Crystal record: Au2InAl3 (P-4m2)

The starting structure is a calculated one from the Open Quantum Materials Database.

Our DFT code relaxed the cell in r2SCAN, with our DFT code's soft PAW datasets, plane waves to 500 eV, Gaussian smearing of 0.1 eV. A copy was also relaxed with the hybrid HSE06 (our DFT code).

Computing times, on virtual CPUs of a shared AMD EPYC server
Method | k-points | One run
r2SCAN (our DFT code) | 9×9×7 | 48 s on 1 CPU
MS2 (GPAW) | 9×9×7 | not given
HSE06 (our DFT code) | 7×7×6 | 46 s on 4 CPUs
One run is the wall time to compute the 6-atom cell from scratch, at fixed geometry with those k-points, plus any analysis of its bands, orbitals and charges, which differs between methods.

The plasma energy is the unscreened one, from the bands' slopes on the Fermi surface, which was sampled on a fine grid of its own, and not on the k-mesh. It is not the plasmon's energy, which is shifted by transitions between bands. Among metals that have been measured, Drude fits to optical data mostly come within 10% of such values for simple and noble metals. They are up to about 40% lower for transition metals and their compounds, and lower still for strongly correlated ones. The mean over directions is a root mean square. Spin-orbit coupling can matter with Au: in tests on metals with 5d elements, it lowered the plasma energy by 5% typically and 17% at most. The resistivity is only the part that phonons cause in a perfect, ordered crystal, by the Boltzmann equation with harmonic phonons and no thermal expansion. In tests, half of 74 compounds measured 1.1 to 2 times r2SCAN's value, or 1.2 to 2.1 times PBEsol's, in part from their defects. A quarter measured more, carbides often several times as much, and a few about a third less than was computed. Spin-orbit coupling is left out, and can matter with Au: in tests with Ta, W, Re, Ir and Pt, leaving it out put the resistivity 4 to 36% low. The mean over directions is the inverse of the mean conductivity, and is near a polycrystal's value. HSE06 tends to make a metal's bands too wide and its moments too large, so a GGA is often nearer to measurement.

The crystal is tetragonal (P-4m2). Its primitive cell in fractional coordinates:
a, b, c = 4.324, 4.324, 6.233 Å; α, β, γ = 90°, 90°, 90°
Al 0.5 0.5 0
Al 0.5 0.5 0.5
Al 0 0 0.5
In 0 0 0
Au 0 0.5 0.2702
Au 0.5 0 0.7298

Property | Method and value
Formation energy (eV/atom) | r2SCAN gives −0.392, HSE06 gives −0.363
Volume per atom (Å³) | r2SCAN gives 19.42, HSE06 gives 19.47
Resistivity from phonons at 300 K (mean over directions), in μΩ cm | r2SCAN gives 7.0
Drude plasma energy (mean over directions), in eV | r2SCAN gives 7.45

It has no band gap in r2SCAN. It has none in HSE06 either.

At 0 K, r2SCAN finds no imaginary vibration in a supercell of 108 atoms.